Relaxed structures: MoVTe4

The amount of Sb in MoVTe4 was varied, by putting it in place of one Te atom (next to 3 Mo) in cells of 24 and 6 atoms. In each cell the atoms and the lattice relaxed.

Sb substituting for Te (next to 3 Mo) in MoVTe4 (P-6m2), 6.25% Sb, spin-polarized, relaxed in rev-vdW-DF2 (VASP):
{"group": "P3m1", "cell": {"a": 7.139, "c": 13.509}, "sites": [["Mo", "1b", "1/3", "2/3", 0.9984], ["Mo", "3d", 0.334, 0.167, 0.9991], ["Sb", "1a", 0, 0, 0.8635], ["Te", "1a", 0, 0, 0.1302], ["Te", "1b", "1/3", "2/3", 0.373], ["Te", "1b", "1/3", "2/3", 0.6299], ["Te", "3d", 0.0007, 0.5003, 0.1317], ["Te", "3d", 0.3313, 0.1657, 0.6301], ["Te", "3d", 0.3337, 0.1669, 0.3726], ["Te", "3d", 0.5003, 0.0006, 0.8664], ["V", "1a", 0, 0, 0.5005], ["V", "3d", 0.5002, 0.0004, 0.5016]]}

Sb substituting for Te (next to 3 Mo) in MoVTe4 (P-6m2), 25% Sb, spin-polarized, relaxed in rev-vdW-DF2 (VASP):
6
Lattice="3.5126 0 0 -1.7563 3.042 0 0 0 13.6509" pbc="T T T"
Te 0 2.028 1.81
Te 0 0 5.109
V 0 2.028 6.862
Te 0 0 8.626
Sb 0 2.028 11.722
Mo 0 0 13.648
